Relaxed structures: TeSe2

The crystal structure of TeSe2 was changed from C2 to Cmmm or R-3m. The composition was held, and the atoms and the lattice relaxed within each structure's symmetry.

TeSe2 (Cmmm), unstable to distortion according to a learned potential, relaxed in r2SCAN+D3(BJ) (VASP):
{"group": "Cmmm", "cell": {"a": 5.319, "b": 8.474, "c": 3.918}, "sites": [["Se", "4j", 0, 0.235, 0.5], ["Te", "2a", 0, 0, 0]]}

TeSe2 (Cmmm), unstable to distortion according to a learned potential, relaxed in rev-vdW-DF2 (Quantum ESPRESSO):
{"group": "Cmmm", "cell": {"a": 5.35, "b": 8.426, "c": 3.956}, "sites": [["Se", "4j", 0, 0.2371, 0.5], ["Te", "2a", 0, 0, 0]]}

TeSe2 (R-3m), relaxed in rev-vdW-DF2 (Quantum ESPRESSO):
{"group": "R-3m", "cell": {"a": 3.962, "c": 18.471}, "sites": [["Se", "6c", 0, 0, 0.2425], ["Te", "3a", 0, 0, 0]]}
